Relaxed structures: ZrS3

The amount of V in strained ZrS3 was varied, by putting it in place of one Zr atom in cells of 32 and 16 atoms. In each cell the atoms and the lattice normal to the strained plane relaxed.

V substituting for Zr in ZrS3 (P21/m), under +2% of biaxial strain in the (001) plane, 12.5% V, spin-polarized, relaxed in rVV10:
32
Lattice="-5.2901 7.4927 -0.006 -5.2901 -7.4927 -0.006 4.1978 0 8.8226" pbc="T T T"
S -6.13 -4.683 1.44
S -2.931 -4.683 1.495
S -8.225 -0.947 1.504
S -6.125 -0.935 1.455
S -2.935 -0.926 1.51
S -0.835 -0.938 1.461
S -6.121 2.81 1.463
S -2.939 2.81 1.521
Zr -1.876 -2.816 3.045
Zr -7.166 0.943 3.039
Zr -1.853 0.947 3.048
Zr -1.853 4.672 3.048
S -4.517 0.948 3.947
S -4.517 4.671 3.947
S -4.514 -2.878 3.952
S 0.776 1.005 3.958
S -1.916 -4.683 4.912
S -7.155 -0.936 4.896
S -1.865 -0.937 4.902
S -1.81 2.81 4.917
V -4.514 -4.683 5.722
Zr -4.517 -0.984 5.768
Zr 0.773 -0.889 5.774
Zr -4.517 2.81 5.819
S -3.473 -2.965 7.226
S 1.817 1.092 7.232
S -3.451 0.895 7.329
S -0.238 1.092 7.273
S -0.238 4.528 7.273
S -3.451 4.725 7.329
S -0.256 -2.769 7.383
S -5.546 0.896 7.377

V substituting for Zr in ZrS3 (P21/m), under +2% of biaxial strain in the (001) plane, 25% V, spin-polarized, relaxed in rVV10:
16
Lattice="-5.2901 3.7463 -0.017 5.2901 3.7463 0.017 1.0746 3.7463 -8.7387" pbc="T T T"
S 0.235 6.556 -7.319
S 3.463 6.556 -7.263
S 5.565 6.556 -7.266
S -1.863 6.556 -7.226
Zr -0.776 4.683 -5.714
Zr -0.776 8.429 -5.714
S 1.86 4.732 -4.787
S 1.86 8.38 -4.787
S -0.834 2.81 -3.86
S -0.724 6.556 -3.857
Zr 1.854 2.81 -2.993
V 1.852 6.556 -3.033
S -2.399 4.551 -1.551
S -4.452 4.556 -1.51
S 0.839 4.81 -1.493
S 2.891 4.815 -1.534
